Crystal record: CuHg2BSe2S2 (C2)

This crystal was modelled from CuHg2BS4 (I-4) by making a 1 + 1 superlattice of S and Se (001) planes.

r2SCAN: meta-GGA DFT (VASP), gave the structure
HSE06: hybrid DFT (VASP), at the r2SCAN geometry
PBEsol: plane-wave DFT (VASP), relaxed for itself

Computing times, on virtual CPUs of a shared Intel Xeon server
Method | k-points | One run
r2SCAN (VASP) | 5×5×5 | not given
PBEsol (VASP) | 5×5×5 | not given
r2SCAN+D3(BJ) (GPAW) | 5×5×5 | 8.3 min on 6 CPUs
mBEEF (VASP) | 5×5×5 | not given
HSE06 (VASP) | 3×3×3 | not given
SOGGA11-X (VASP) | 3×3×3 | not given
One run is the wall time to compute the 8-atom cell from scratch, at fixed geometry with those k-points, plus any analysis of its bands, orbitals and charges, which differs between methods.

Spin-orbit coupling is left out of the properties listed below, though the crystal holds Hg. The formation energy's elemental references include the S8 molecule. Optical values are for the mean permittivity over polarisations, from direct transitions, broadened by 0.1 eV or more, and lack excitons, local fields and phonons. They have a k-mesh of their own (8×8×8), which can leave them a few per cent off. For HSE06 they come from the transitions of r2SCAN, all moved by the difference between the direct gaps, which can jump by a few tenths of an eV where that gap changes its k-point or its bands. The onset of absorption is not the band gap. In tests on known crystals, it was typically 23% too low in PBEsol and 8% too low in r2SCAN, but 9% too high with the hybrid HSE06. A review of the runs doubts the onset of strong absorption (10 per μm) from SOGGA11-X (VASP), as the result may have an error that comes from the set-up or the analysis.

Method | Band gap (eV) | Formation energy (eV/atom) | Volume per atom (Å³) | Onset of strong absorption (10 per μm), in eV
r2SCAN | 0.19 | −0.255 | 20.93 | 1.64
HSE06 | 0.89 | n/a | n/a | 2.03
PBEsol | 0.00 | −0.212 | 20.42 | n/a

The r2SCAN gap is so narrow that the bands may be crossed or inverted. SOGGA11-X typically makes a semiconductor's gap 1.6 eV too wide. The hybrid SOGGA11-X in the program VASP disagrees on the band gap, giving 2.62 eV.

At 0 K, the machine-learned potential MACE-MPA-0+D3(BJ) finds a vibration that is very soft or unstable.

The crystal is monoclinic (C2). Its primitive cell in JSON:
{"lattice_angstrom": [[5.6733, 0.0019, 0.0], [0.0019, 5.6578, 0.0], [-2.8357, 2.8279, 5.2159]], "species": ["B", "Se", "Se", "S", "S", "Cu", "Hg", "Hg"], "fractional": [[0.233, 0.267, 0.4659], [0.5863, 0.3157, 0.7251], [0.1388, 0.9592, 0.7251], [0.3117, 0.1505, 0.2643], [0.9526, 0.5852, 0.2643], [0.0148, 0.9852, 0.0296], [0.5034, 0.4966, 0.0068], [0.7595, 0.7405, 0.5189]]}